Relaxed structures: Ge2Si

The crystal structure of Ge2Si was changed from P3m1 to MoSi2 type or AlB2 type. The composition was held, and the atoms and the lattice relaxed within each structure's symmetry.

Ge2Si (P3m1), relaxed in PBE (GPAW):
{"group": "P3m1", "cell": {"a": 4.006, "c": 19.578}, "sites": [["Ge", "1a", 0, 0, 0.378], ["Ge", "1b", "1/3", "2/3", 0.0364], ["Ge", "1b", "1/3", "2/3", 0.1637], ["Ge", "1b", "1/3", "2/3", 0.5424], ["Ge", "1b", "1/3", "2/3", 0.67], ["Ge", "1c", "2/3", "1/3", 0.2073], ["Ge", "1c", "2/3", "1/3", 0.3342], ["Ge", "1c", "2/3", "1/3", 0.8345], ["Si", "1a", 0, 0, 0.502], ["Si", "1a", 0, 0, 0.8753], ["Si", "1a", 0, 0, 0.9959], ["Si", "1c", "2/3", "1/3", 0.7104]]}

Ge2Si (P3m1), relaxed in r2SCAN (VASP):
{"group": "P3m1", "cell": {"a": 3.958, "c": 19.348}, "sites": [["Ge", "1a", 0, 0, 0.3777], ["Ge", "1b", "1/3", "2/3", 0.0371], ["Ge", "1b", "1/3", "2/3", 0.1641], ["Ge", "1b", "1/3", "2/3", 0.5422], ["Ge", "1b", "1/3", "2/3", 0.6696], ["Ge", "1c", "2/3", "1/3", 0.2074], ["Ge", "1c", "2/3", "1/3", 0.3341], ["Ge", "1c", "2/3", "1/3", 0.8343], ["Si", "1a", 0, 0, 0.5017], ["Si", "1a", 0, 0, 0.8753], ["Si", "1a", 0, 0, 0.9964], ["Si", "1c", "2/3", "1/3", 0.7101]]}

Ge2Si (P3m1), relaxed in LDA (CP2K):
{"group": "P3m1", "cell": {"a": 3.904, "c": 19.078}, "sites": [["Ge", "1a", 0, 0, 0.3773], ["Ge", "1b", "1/3", "2/3", 0.0376], ["Ge", "1b", "1/3", "2/3", 0.1645], ["Ge", "1b", "1/3", "2/3", 0.5421], ["Ge", "1b", "1/3", "2/3", 0.6693], ["Ge", "1c", "2/3", "1/3", 0.2075], ["Ge", "1c", "2/3", "1/3", 0.334], ["Ge", "1c", "2/3", "1/3", 0.8342], ["Si", "1a", 0, 0, 0.5015], ["Si", "1a", 0, 0, 0.8752], ["Si", "1a", 0, 0, 0.9969], ["Si", "1c", "2/3", "1/3", 0.7098]]}

Ge2Si (I4/mmm), relaxed in LDA (CP2K):
{"group": "I4/mmm", "cell": {"a": 3.193, "c": 10.122}, "sites": [["Ge", "4e", 0, 0, 0.3556], ["Si", "2a", 0, 0, 0]]}
